Computed properties of NaAg2GeSi (I4mm)

This crystal was modelled from SrAg2GeSi (I4mm) by replacing Sr by Na.

PBEsol: plane-wave DFT (VASP), gave the structure
PET-OMat-S: machine-learned potential, relaxed for itself

Computing times, on virtual CPUs of a shared AMD EPYC server
Method | k-points | One run
PBEsol (VASP) | 9×9×9 | 46 s on 2 CPUs
r2SCAN (VASP) | 9×9×9 | 1.7 min on 2 CPUs
PET-OMat-S | n/a | under 1 s on 1 CPU
One run is the wall time to compute the 5-atom cell from scratch, at fixed geometry with those k-points, plus any analysis of its bands, orbitals and charges, which differs between methods.

The density of states is a broadened average over interpolated bands, and can be 20% or more from the value at the Fermi level itself.

Formation energy (eV/atom): PBEsol gives 0.011, PET-OMat-S gives 0.024
Volume per atom (Å³): PBEsol gives 19.40, PET-OMat-S gives 20.45
Bulk modulus (GPa): PET-OMat-S gives 53
Density of states at E_F (states/eV per atom): PBEsol gives 0.42

It has no band gap in PBEsol.

At 0 K, PET-OMat-S finds no imaginary vibration in a supercell of 40 atoms.

data_NaAg2GeSi
_symmetry_space_group_name_H-M 'I4mm'
_symmetry_Int_Tables_number 107
_cell_length_a 4.364
_cell_length_b 4.364
_cell_length_c 10.186
_cell_angle_alpha 90
_cell_angle_beta 90
_cell_angle_gamma 90
loop_
_atom_site_label
_atom_site_fract_x
_atom_site_fract_y
_atom_site_fract_z
Si1 0 0 0.3802
Ge1 0 0 0.6107
Na1 0 0 0.0001
Ag1 0 0.5 0.2545